Relaxed structures: Li2CaMgCl6

In Li2CaMgCl6, one Ca atom in 4 was replaced by Sc, Cu or Zn. All runs used one cell of 40 atoms, in which the atoms and the lattice relaxed.

Li2CaMgCl6 (R3), relaxed in r2SCAN+rVV10:
{"group": "R3", "cell": {"a": 6.435, "c": 17.74}, "sites": [["Ca", "3a", 0, 0, 0.1972], ["Cl", "9b", 0.0089, 0.3388, 0.7637], ["Cl", "9b", 0.0191, 0.6436, 0.2691], ["Li", "3a", 0, 0, 0.0017], ["Li", "3a", 0, 0, 0.4979], ["Mg", "3a", 0, 0, 0.6929]]}

Sc substituting for Ca in Li2CaMgCl6 (R3), 1 in 4, spin-polarized, relaxed in r2SCAN:
{"group": "R3", "cell": {"a": 12.909, "c": 17.793}, "sites": [["Ca", "9b", 0.0002, 0.5001, 0.8033], ["Cl", "9b", 0.0032, 0.8346, 0.2354], ["Cl", "9b", 0.0064, 0.3365, 0.2375], ["Cl", "9b", 0.0091, 0.6565, 0.3959], ["Cl", "9b", 0.0108, 0.1795, 0.7325], ["Cl", "9b", 0.0112, 0.1572, 0.3971], ["Cl", "9b", 0.1619, 0.1567, 0.9], ["Cl", "9b", 0.1645, 0.6692, 0.2358], ["Cl", "9b", 0.1757, 0.4877, 0.7301], ["Li", "3a", 0, 0, 0.5018], ["Li", "3a", 0, 0, 0.999], ["Li", "9b", 0.0046, 0.5016, 0.5026], ["Li", "9b", 0.1675, 0.3367, 0.3339], ["Mg", "3a", 0, 0, 0.3064], ["Mg", "9b", 0.0015, 0.5011, 0.3072], ["Sc", "3a", 0, 0, 0.8062]]}

Sc substituting for Ca in Li2CaMgCl6 (R3), 1 in 4, spin-polarized, relaxed in PBEsol:
{"group": "R3", "cell": {"a": 12.809, "c": 17.615}, "sites": [["Ca", "9b", 0.0001, 0.4999, 0.8028], ["Cl", "9b", 0.0037, 0.8332, 0.2361], ["Cl", "9b", 0.0064, 0.3349, 0.238], ["Cl", "9b", 0.0098, 0.6869, 0.7303], ["Cl", "9b", 0.0101, 0.1785, 0.7332], ["Cl", "9b", 0.0128, 0.1578, 0.3981], ["Cl", "9b", 0.1603, 0.1557, 0.9002], ["Cl", "9b", 0.1659, 0.6711, 0.2362], ["Cl", "9b", 0.1769, 0.4877, 0.7311], ["Li", "3a", 0, 0, 0.5001], ["Li", "3a", 0, 0, 0.9977], ["Li", "9b", 0.0051, 0.5025, 0.5006], ["Li", "9b", 0.1679, 0.3364, 0.3318], ["Mg", "3a", 0, 0, 0.3063], ["Mg", "9b", 0.0022, 0.5012, 0.3071], ["Sc", "3a", 0, 0, 0.8067]]}

Sc substituting for Ca in Li2CaMgCl6 (R3), 1 in 4, spin-polarized, relaxed in r2SCAN+rVV10:
{"group": "R3", "cell": {"a": 12.823, "c": 17.684}, "sites": [["Ca", "9b", 0.0001, 0.5, 0.8032], ["Cl", "9b", 0.0025, 0.8335, 0.2359], ["Cl", "9b", 0.0053, 0.3353, 0.2377], ["Cl", "9b", 0.0093, 0.6864, 0.7298], ["Cl", "9b", 0.0098, 0.1798, 0.7328], ["Cl", "9b", 0.0127, 0.1583, 0.3976], ["Cl", "9b", 0.1618, 0.1577, 0.9004], ["Cl", "9b", 0.1656, 0.6695, 0.2361], ["Cl", "9b", 0.1771, 0.4887, 0.7306], ["Li", "3a", 0, 0, 0.501], ["Li", "3a", 0, 0, 0.9979], ["Li", "9b", 0.0043, 0.5017, 0.5016], ["Li", "9b", 0.1676, 0.3365, 0.3325], ["Mg", "3a", 0, 0, 0.3065], ["Mg", "9b", 0.0015, 0.501, 0.3072], ["Sc", "3a", 0, 0, 0.8061]]}

Cu substituting for Ca in Li2CaMgCl6 (R3), 1 in 4, spin-polarized, relaxed in r2SCAN:
{"group": "R3", "cell": {"a": 12.842, "c": 17.711}, "sites": [["Ca", "9b", 0.001, 0.5003, 0.8039], ["Cl", "9b", 0.0001, 0.8325, 0.2347], ["Cl", "9b", 0.0078, 0.6574, 0.3941], ["Cl", "9b", 0.0087, 0.3377, 0.2402], ["Cl", "9b", 0.0119, 0.1695, 0.7372], ["Cl", "9b", 0.0128, 0.1588, 0.3975], ["Cl", "9b", 0.1581, 0.1508, 0.8965], ["Cl", "9b", 0.165, 0.669, 0.2357], ["Cl", "9b", 0.1749, 0.4853, 0.7297], ["Cu", "3a", 0, 0, 0.8066], ["Li", "3a", 0, 0, 0.5002], ["Li", "3a", 0, 0, 0.9915], ["Li", "9b", 0.0101, 0.5037, 0.5021], ["Li", "9b", 0.1688, 0.3427, 0.3362], ["Mg", "3a", 0, 0, 0.3057], ["Mg", "9b", 0.0016, 0.5026, 0.3068]]}

Cu substituting for Ca in Li2CaMgCl6 (R3), 1 in 4, spin-polarized, relaxed in PBEsol:
{"group": "R3", "cell": {"a": 12.748, "c": 17.528}, "sites": [["Ca", "9b", 0.001, 0.4997, 0.8033], ["Cl", "9b", 0.0013, 0.8315, 0.2357], ["Cl", "9b", 0.008, 0.3357, 0.2406], ["Cl", "9b", 0.0086, 0.6576, 0.3952], ["Cl", "9b", 0.0117, 0.1697, 0.7376], ["Cl", "9b", 0.0141, 0.1592, 0.3985], ["Cl", "9b", 0.1572, 0.1503, 0.8964], ["Cl", "9b", 0.1666, 0.671, 0.2361], ["Cl", "9b", 0.1767, 0.4856, 0.7309], ["Cu", "3a", 0, 0, 0.8065], ["Li", "3a", 0, 0, 0.4989], ["Li", "3a", 0, 0, 0.9901], ["Li", "9b", 0.0096, 0.5047, 0.5003], ["Li", "9b", 0.1693, 0.3421, 0.3341], ["Mg", "3a", 0, 0, 0.3058], ["Mg", "9b", 0.0025, 0.5027, 0.3067]]}

Cu substituting for Ca in Li2CaMgCl6 (R3), 1 in 4, spin-polarized, relaxed in r2SCAN+rVV10:
{"group": "R3", "cell": {"a": 12.754, "c": 17.602}, "sites": [["Ca", "9b", 0.0009, 0.5, 0.8038], ["Cl", "9b", 0.0071, 0.3361, 0.2403], ["Cl", "9b", 0.0088, 0.6579, 0.3948], ["Cl", "9b", 0.011, 0.1697, 0.7371], ["Cl", "9b", 0.0142, 0.1599, 0.398], ["Cl", "9b", 0.1581, 0.1516, 0.8965], ["Cl", "9b", 0.1652, 0.667, 0.902], ["Cl", "9b", 0.1662, 0.6694, 0.236], ["Cl", "9b", 0.1764, 0.4866, 0.7301], ["Cu", "3a", 0, 0, 0.8066], ["Li", "3a", 0, 0, 0.4995], ["Li", "3a", 0, 0, 0.9912], ["Li", "9b", 0.0094, 0.5039, 0.5011], ["Li", "9b", 0.169, 0.3425, 0.3348], ["Mg", "3a", 0, 0, 0.306], ["Mg", "9b", 0.0015, 0.5024, 0.3068]]}

Zn substituting for Ca in Li2CaMgCl6 (R3), 1 in 4, relaxed in r2SCAN:
{"group": "R3", "cell": {"a": 12.855, "c": 17.724}, "sites": [["Ca", "9b", 0.0011, 0.5003, 0.8038], ["Cl", "9b", 0.001, 0.8331, 0.2353], ["Cl", "9b", 0.0082, 0.6572, 0.3948], ["Cl", "9b", 0.0085, 0.3377, 0.24], ["Cl", "9b", 0.0114, 0.171, 0.7367], ["Cl", "9b", 0.0125, 0.1586, 0.3978], ["Cl", "9b", 0.1585, 0.1517, 0.897], ["Cl", "9b", 0.1647, 0.669, 0.236], ["Cl", "9b", 0.1753, 0.4857, 0.7299], ["Li", "3a", 0, 0, 0.5009], ["Li", "3a", 0, 0, 0.9912], ["Li", "9b", 0.0088, 0.5036, 0.5031], ["Li", "9b", 0.1686, 0.3409, 0.3354], ["Mg", "3a", 0, 0, 0.3063], ["Mg", "9b", 0.1644, 0.8305, 0.6395], ["Zn", "3a", 0, 0, 0.8011]]}

Zn substituting for Ca in Li2CaMgCl6 (R3), 1 in 4, relaxed in PBEsol:
{"group": "R3", "cell": {"a": 12.763, "c": 17.544}, "sites": [["Ca", "9b", 0.001, 0.4998, 0.8033], ["Cl", "9b", 0.0021, 0.832, 0.2362], ["Cl", "9b", 0.008, 0.3359, 0.2403], ["Cl", "9b", 0.0092, 0.6851, 0.7293], ["Cl", "9b", 0.0112, 0.1714, 0.7368], ["Cl", "9b", 0.0139, 0.159, 0.3987], ["Cl", "9b", 0.1577, 0.1513, 0.8971], ["Cl", "9b", 0.1662, 0.6709, 0.2363], ["Cl", "9b", 0.1768, 0.486, 0.7311], ["Li", "3a", 0, 0, 0.4995], ["Li", "3a", 0, 0, 0.9904], ["Li", "9b", 0.0084, 0.5044, 0.5012], ["Li", "9b", 0.1689, 0.3403, 0.3333], ["Mg", "3a", 0, 0, 0.3063], ["Mg", "9b", 0.0004, 0.5024, 0.3062], ["Zn", "3a", 0, 0, 0.8016]]}

Zn substituting for Ca in Li2CaMgCl6 (R3), 1 in 4, relaxed in r2SCAN+rVV10:
{"group": "R3", "cell": {"a": 12.768, "c": 17.612}, "sites": [["Ca", "9b", 0.001, 0.5001, 0.8037], ["Cl", "9b", 0.0005, 0.832, 0.2359], ["Cl", "9b", 0.0069, 0.3361, 0.2401], ["Cl", "9b", 0.0087, 0.6847, 0.7287], ["Cl", "9b", 0.0105, 0.1713, 0.7365], ["Cl", "9b", 0.0139, 0.1596, 0.3983], ["Cl", "9b", 0.1586, 0.1525, 0.8971], ["Cl", "9b", 0.166, 0.6695, 0.2363], ["Cl", "9b", 0.1769, 0.487, 0.7304], ["Li", "3a", 0, 0, 0.5002], ["Li", "3a", 0, 0, 0.9909], ["Li", "9b", 0.0082, 0.5035, 0.502], ["Li", "9b", 0.1687, 0.3407, 0.3341], ["Mg", "3a", 0, 0, 0.3065], ["Mg", "9b", 0.1644, 0.831, 0.6397], ["Zn", "3a", 0, 0, 0.8017]]}
